Computed properties of Fe3Co3Pd2 (P4mm)

This crystal was modelled from Fe3Co3Pt2 (Pmm2; itself made from Co by substitution) by replacing Pt by Pd.

Method
Structure relaxed by PBEsol in the program VASP. Also run on that structure: SCAN+rVV10 (VASP). Relaxed separately: the machine-learned potential MACE-MPA-0.

Computing times, on virtual CPUs of a shared AMD EPYC server
Method | k-points | One run
PBEsol (VASP) | 15×15×3 | not given
SCAN+rVV10 (VASP) | 15×15×3 | not given
r2SCAN (Quantum ESPRESSO) | 15×15×3 | 39 min on 16 CPUs
MACE-MPA-0 | n/a | under 1 s on 1 CPU
PBEsol+DMFT (w2dynamics) | 14×14×4 | not given
One run is the wall time to compute the 8-atom cell from scratch, at fixed geometry with those k-points, plus any analysis of its bands, orbitals and charges, which differs between methods. DMFT's k-points and times are for primitive cells, which can have fewer atoms, and one run covers its bands and all the iterations of its loop.

The anisotropy is the energy with the spins across an axis, as a mean over such directions, less that with them along it. Here that axis is the crystal's main axis of symmetry. It is the spin-orbit part alone, with no dipolar or shape energy, for a perfectly ordered crystal at 0 K, from the magnetic force theorem on a finer k-mesh than the one listed (in the first method, 23×23×5). In tests on 17 metals, PBEsol gave the measured sign for 16, but came within a factor of two for only 10. SCAN+rVV10 is the meta-GGA SCAN with nonlocal correlation for dispersion forces. The spins were started parallel, and another order may lie lower.

Structure
The crystal is tetragonal (P4mm). Its primitive cell in POSCAR format:
Fe3Co3Pd2
1.0
2.7744 0 0
0 2.7744 0
0 0 12.386
Fe Co Pd
3 3 2
Direct
0.5 0.5 0.8677
0.5 0.5 0.6384
0.5 0.5 0.0978
0 0 0.9811
0 0 0.7545
0 0 0.5316
0.5 0.5 0.3944
0 0 0.2345

Properties
Property | Method and value
Formation energy (eV/atom) | PBEsol gives −0.019, MACE-MPA-0 gives −0.028
Spin moment per atom (μB) | PBEsol gives 1.74, SCAN+rVV10 gives 1.86
Volume per atom (Å³) | PBEsol gives 11.92, MACE-MPA-0 gives 12.72
Magnetocrystalline anisotropy (positive for an easy axis), in meV/atom | PBEsol gives 0.035

It has no band gap in PBEsol, and the states at the Fermi level are mainly Fe d, Co d and Pd d. LDA in the program GPAW has no result, as it didn't converge within the allowed steps. Dynamical mean-field theory (PBEsol+DMFT in w2dynamics; U = 7.3 eV and J = 0.88 eV on Co d; U = 6.6 eV and J = 0.82 eV on Fe d; U = 5.1 eV and J = 0.7 eV on Pd d) describes the paramagnet at 600 K. Such results depend on U and J. The paramagnet is a bad metal, in which d electrons of Fe scatter too strongly to form quasiparticles, so it has no mass enhancement. It has unscreened d moments of up to 2.6 μB.

Stability
At 0 K, MACE-MPA-0 finds no imaginary vibration in a supercell of 32 atoms.